Relaxed structures: CdHg4Se5

Biaxial strain was applied to CdHg4Se5 in the (001) plane. Positive strain is tensile. The atoms and the rest of the lattice relaxed, so that the only stress is the imposed one.

CdHg4Se5 (I-4), relaxed in N12 (VASP):
{"group": "I-4", "cell": {"a": 9.754, "c": 6.17}, "sites": [["Cd", "2b", 0, 0, 0.5], ["Hg", "8g", 0.1002, 0.2994, 0.0002], ["Se", "2c", 0, 0.5, 0.25], ["Se", "8g", 0.099, 0.8012, 0.7478]]}

CdHg4Se5 (I-4), -1.5% biaxial strain in the (001) plane, relaxed in r2SCAN (VASP):
{"group": "I-4", "cell": {"a": 9.628, "c": 6.321}, "sites": [["Cd", "2b", 0, 0, 0.5], ["Hg", "8g", 0.1003, 0.2999, 0.9996], ["Se", "2c", 0, 0.5, 0.25], ["Se", "8g", 0.0992, 0.8011, 0.7486]]}

CdHg4Se5 (I-4), -1.5% biaxial strain in the (001) plane, relaxed in PBEsol (VASP):
{"group": "I-4", "cell": {"a": 9.555, "c": 6.271}, "sites": [["Cd", "2b", 0, 0, 0.5], ["Hg", "8g", 0.1003, 0.2997, 0], ["Se", "2c", 0, 0.5, 0.25], ["Se", "8g", 0.0992, 0.8009, 0.7486]]}

CdHg4Se5 (I-4), -1.5% biaxial strain in the (001) plane, relaxed in N12 (VASP):
{"group": "I-4", "cell": {"a": 9.608, "c": 6.3}, "sites": [["Cd", "2b", 0, 0, 0.5], ["Hg", "8g", 0.1003, 0.2996, 0.9998], ["Se", "2c", 0, 0.5, 0.25], ["Se", "8g", 0.099, 0.8014, 0.748]]}

CdHg4Se5 (I-4), -3% biaxial strain in the (001) plane, relaxed in r2SCAN (VASP):
{"group": "I-4", "cell": {"a": 9.481, "c": 6.455}, "sites": [["Cd", "2b", 0, 0, 0.5], ["Hg", "8g", 0.1005, 0.3001, 0.9993], ["Se", "2c", 0, 0.5, 0.25], ["Se", "8g", 0.0992, 0.8013, 0.7488]]}

CdHg4Se5 (I-4), -3% biaxial strain in the (001) plane, relaxed in PBEsol (VASP):
{"group": "I-4", "cell": {"a": 9.409, "c": 6.404}, "sites": [["Cd", "2b", 0, 0, 0.5], ["Hg", "8g", 0.1007, 0.3, 0.9997], ["Se", "2c", 0, 0.5, 0.25], ["Se", "8g", 0.0991, 0.8012, 0.749]]}

CdHg4Se5 (I-4), -3% biaxial strain in the (001) plane, relaxed in N12 (VASP):
{"group": "I-4", "cell": {"a": 9.462, "c": 6.427}, "sites": [["Cd", "2b", 0, 0, 0.5], ["Hg", "8g", 0.1005, 0.2998, 0.9995], ["Se", "2c", 0, 0.5, 0.25], ["Se", "8g", 0.0989, 0.8015, 0.7483]]}

CdHg4Se5 (I-4), -4.5% biaxial strain in the (001) plane, relaxed in r2SCAN (VASP):
{"group": "I-4", "cell": {"a": 9.335, "c": 6.587}, "sites": [["Cd", "2b", 0, 0, 0.5], ["Hg", "8g", 0.1009, 0.3005, 0.999], ["Se", "2c", 0, 0.5, 0.25], ["Se", "8g", 0.0991, 0.8016, 0.7492]]}

CdHg4Se5 (I-4), -4.5% biaxial strain in the (001) plane, relaxed in PBEsol (VASP):
{"group": "I-4", "cell": {"a": 9.264, "c": 6.535}, "sites": [["Cd", "2b", 0, 0, 0.5], ["Hg", "8g", 0.101, 0.3004, 0.9993], ["Se", "2c", 0, 0.5, 0.25], ["Se", "8g", 0.099, 0.8014, 0.7493]]}

CdHg4Se5 (I-4), -4.5% biaxial strain in the (001) plane, relaxed in N12 (VASP):
{"group": "I-4", "cell": {"a": 9.315, "c": 6.553}, "sites": [["Cd", "2b", 0, 0, 0.5], ["Hg", "8g", 0.1008, 0.3, 0.9994], ["Se", "2c", 0, 0.5, 0.25], ["Se", "8g", 0.0989, 0.8016, 0.7484]]}

CdHg4Se5 (I-4), -4.5% biaxial strain in the (001) plane, other dimensions held, relaxed in r2SCAN (VASP):
{"group": "I-4", "cell": {"a": 9.335, "c": 6.182}, "sites": [["Cd", "2b", 0, 0, 0.5], ["Hg", "8g", 0.1008, 0.3001, 0.9995], ["Se", "2c", 0, 0.5, 0.25], ["Se", "8g", 0.0989, 0.8014, 0.7488]]}

CdHg4Se5 (I-4), -4.5% biaxial strain in the (001) plane, other dimensions held, relaxed in PBEsol (VASP):
{"group": "I-4", "cell": {"a": 9.264, "c": 6.134}, "sites": [["Cd", "2b", 0, 0, 0.5], ["Hg", "8g", 0.1007, 0.2998, 0.9999], ["Se", "2c", 0, 0.5, 0.25], ["Se", "8g", 0.0988, 0.8012, 0.7486]]}

CdHg4Se5 (I-4), -4.5% biaxial strain in the (001) plane, other dimensions held, relaxed in N12 (VASP):
{"group": "I-4", "cell": {"a": 9.315, "c": 6.17}, "sites": [["Cd", "2b", 0, 0, 0.5], ["Hg", "8g", 0.1008, 0.2997, 0.9999], ["Se", "2c", 0, 0.5, 0.25], ["Se", "8g", 0.0986, 0.8015, 0.7481]]}
